Relaxed structures: Ge2Si7C3

In Ge2Si7C3, a fraction x of the Ge atoms was replaced by Sn. Every composition used one cell of 12 atoms with 2 of these sites, and the atoms and the lattice relaxed.

SnGeSi7C3 (Cm), relaxed in r2SCAN (VASP):
{"group": "Cm", "cell": {"a": 13.489, "b": 3.44, "c": 8.4, "beta": 104.7}, "sites": [["C", "2a", 0.1482, 0, 0.1862], ["C", "2a", 0.2408, 0.5, 0.9251], ["C", "2a", 0.2949, 0.5, 0.5386], ["Ge", "2a", 0.2168, 0, 0.44], ["Si", "2a", 0.0628, 0.5, 0.1525], ["Si", "2a", 0.1062, 0.5, 0.7923], ["Si", "2a", 0.2515, 0, 0.0534], ["Si", "2a", 0.3418, 0.5, 0.7855], ["Si", "2a", 0.3958, 0.5, 0.4201], ["Si", "2a", 0.4092, 0, 0.2491], ["Si", "2a", 0.4583, 0, 0.8797], ["Sn", "2a", 0.0737, 0, 0.5773]]}

SnGeSi7C3 (Cm), relaxed in PBEsol (VASP):
{"group": "Cm", "cell": {"a": 13.516, "b": 3.371, "c": 8.391, "beta": 104.11}, "sites": [["C", "2a", 0.1508, 0, 0.1874], ["C", "2a", 0.2398, 0.5, 0.9225], ["C", "2a", 0.2944, 0.5, 0.5418], ["Ge", "2a", 0.2186, 0, 0.4391], ["Si", "2a", 0.0663, 0.5, 0.1558], ["Si", "2a", 0.1047, 0.5, 0.7965], ["Si", "2a", 0.2522, 0, 0.0518], ["Si", "2a", 0.3401, 0.5, 0.784], ["Si", "2a", 0.3936, 0.5, 0.4195], ["Si", "2a", 0.4101, 0, 0.2447], ["Si", "2a", 0.4581, 0, 0.8871], ["Sn", "2a", 0.0714, 0, 0.57]]}

Sn2Si7C3 (Cm), relaxed in r2SCAN (VASP):
{"group": "Cm", "cell": {"a": 13.619, "b": 3.524, "c": 8.519, "beta": 104.21}, "sites": [["C", "2a", 0.1415, 0, 0.1684], ["C", "2a", 0.2419, 0.5, 0.9245], ["C", "2a", 0.3044, 0.5, 0.5495], ["Si", "2a", 0.0584, 0.5, 0.1438], ["Si", "2a", 0.1074, 0.5, 0.7947], ["Si", "2a", 0.2504, 0, 0.051], ["Si", "2a", 0.345, 0.5, 0.7885], ["Si", "2a", 0.3986, 0.5, 0.4216], ["Si", "2a", 0.4075, 0, 0.2505], ["Si", "2a", 0.4576, 0, 0.8784], ["Sn", "2a", 0.0706, 0, 0.5899], ["Sn", "2a", 0.2168, 0, 0.4391]]}

Sn2Si7C3 (Cm), relaxed in PBEsol (VASP):
{"group": "Cm", "cell": {"a": 13.622, "b": 3.465, "c": 8.508, "beta": 103.49}, "sites": [["C", "2a", 0.1422, 0, 0.1669], ["C", "2a", 0.2424, 0.5, 0.9231], ["C", "2a", 0.3036, 0.5, 0.553], ["Si", "2a", 0.0608, 0.5, 0.1455], ["Si", "2a", 0.1078, 0.5, 0.7995], ["Si", "2a", 0.2512, 0, 0.0493], ["Si", "2a", 0.3439, 0.5, 0.7873], ["Si", "2a", 0.3968, 0.5, 0.4222], ["Si", "2a", 0.4078, 0, 0.248], ["Si", "2a", 0.458, 0, 0.8827], ["Sn", "2a", 0.0685, 0, 0.5858], ["Sn", "2a", 0.217, 0, 0.4366]]}
